Relaxed structures: Pt2Co5Cu

In Pt2Co5Cu, every Pt atom was replaced by Ni or Ag. Each began in the structure of Pt2Co5Cu, and the atoms and the lattice relaxed within its symmetry.

Pt2Co5Cu (Cmmm), spin-polarized, relaxed in LDA (our DFT code):
{"group": "Cmmm", "cell": {"a": 5.045, "b": 7.207, "c": 5.043}, "sites": [["Co", "2b", 0, 0.5, 0], ["Co", "8m", 0.25, 0.25, 0.2447], ["Cu", "2d", 0, 0, 0.5], ["Pt", "2a", 0, 0, 0], ["Pt", "2c", 0, 0.5, 0.5]]}

Ni2Co5Cu (Cmmm), spin-polarized, relaxed in LDA (our DFT code):
{"group": "Cmmm", "cell": {"a": 4.836, "b": 6.93, "c": 4.838}, "sites": [["Co", "2b", 0, 0.5, 0], ["Co", "8m", 0.25, 0.25, 0.247], ["Cu", "2d", 0, 0, 0.5], ["Ni", "2a", 0, 0, 0], ["Ni", "2c", 0, 0.5, 0.5]]}

Ni2Co5Cu (Cmmm), spin-polarized, relaxed in r2SCAN (our DFT code):
{"group": "Cmmm", "cell": {"a": 4.919, "b": 7.118, "c": 4.928}, "sites": [["Co", "2b", 0, 0.5, 0], ["Co", "8m", 0.25, 0.25, 0.2468], ["Cu", "2d", 0, 0, 0.5], ["Ni", "2a", 0, 0, 0], ["Ni", "2c", 0, 0.5, 0.5]]}

Ag2Co5Cu (Cmmm), spin-polarized, relaxed in LDA (our DFT code):
{"group": "Cmmm", "cell": {"a": 5.044, "b": 7.345, "c": 5.046}, "sites": [["Ag", "2a", 0, 0, 0], ["Ag", "2c", 0, 0.5, 0.5], ["Co", "2b", 0, 0.5, 0], ["Co", "8m", 0.25, 0.25, 0.2449], ["Cu", "2d", 0, 0, 0.5]]}

Ag2Co5Cu (Cmmm), spin-polarized, relaxed in r2SCAN (our DFT code):
{"group": "Cmmm", "cell": {"a": 5.121, "b": 7.708, "c": 5.128}, "sites": [["Ag", "2a", 0, 0, 0], ["Ag", "2c", 0, 0.5, 0.5], ["Co", "2b", 0, 0.5, 0], ["Co", "8m", 0.25, 0.25, 0.248], ["Cu", "2d", 0, 0, 0.5]]}

Ni2Co5Cu (Cmmm), held on the lattice of Pt2Co5Cu, spin-polarized, relaxed in PBEsol (VASP):
{"group": "Cmmm", "cell": {"a": 5.091, "b": 7.291, "c": 5.09}, "sites": [["Co", "2b", 0, 0.5, 0], ["Co", "8m", 0.25, 0.25, 0.2433], ["Cu", "2d", 0, 0, 0.5], ["Ni", "2a", 0, 0, 0], ["Ni", "2c", 0, 0.5, 0.5]]}

Ni2Co5Cu (Cmmm), held on the lattice of Pt2Co5Cu, spin-polarized, relaxed in LDA (our DFT code):
{"group": "Cmmm", "cell": {"a": 5.045, "b": 7.207, "c": 5.043}, "sites": [["Co", "2b", 0, 0.5, 0], ["Co", "8m", 0.25, 0.25, 0.2437], ["Cu", "2d", 0, 0, 0.5], ["Ni", "2a", 0, 0, 0], ["Ni", "2c", 0, 0.5, 0.5]]}

Ni2Co5Cu (Cmmm), held on the lattice of Pt2Co5Cu, spin-polarized, relaxed in r2SCAN (our DFT code):
{"group": "Cmmm", "cell": {"a": 5.128, "b": 7.436, "c": 5.129}, "sites": [["Co", "2b", 0, 0.5, 0], ["Co", "8m", 0.25, 0.25, 0.2462], ["Cu", "2d", 0, 0, 0.5], ["Ni", "2a", 0, 0, 0], ["Ni", "2c", 0, 0.5, 0.5]]}
